Relaxed structures: GaAlO3

In GaAlO3 at 4.5 GPa, every Ga atom was replaced by Sc, Y or Bi. Each began in the structure of GaAlO3, and the atoms and the lattice relaxed at 4.5 GPa within its symmetry.

ScAlO3 (R-3), at 4.5 GPa, relaxed in PBEsol (VASP):
{"group": "R-3", "cell": {"a": 5.006, "c": 13.578}, "sites": [["Al", "6c", 0, 0, 0.3472], ["O", "18f", 0.0193, 0.641, 0.9216], ["Sc", "6c", 0, 0, 0.1378]]}

YAlO3 (R-3), at 4.5 GPa, relaxed in PBEsol (VASP):
{"group": "R-3", "cell": {"a": 5.17, "c": 14.156}, "sites": [["Al", "6c", 0, 0, 0.3446], ["O", "18f", 0.0151, 0.3956, 0.924], ["Y", "6c", 0, 0, 0.1312]]}

BiAlO3 (R-3), at 4.5 GPa, relaxed in PBEsol (VASP):
{"group": "R-3", "cell": {"a": 5.007, "c": 17.474}, "sites": [["Al", "6c", 0, 0, 0.3343], ["Bi", "6c", 0, 0, 0.1158], ["O", "18f", 0.0014, 0.3709, 0.9405]]}
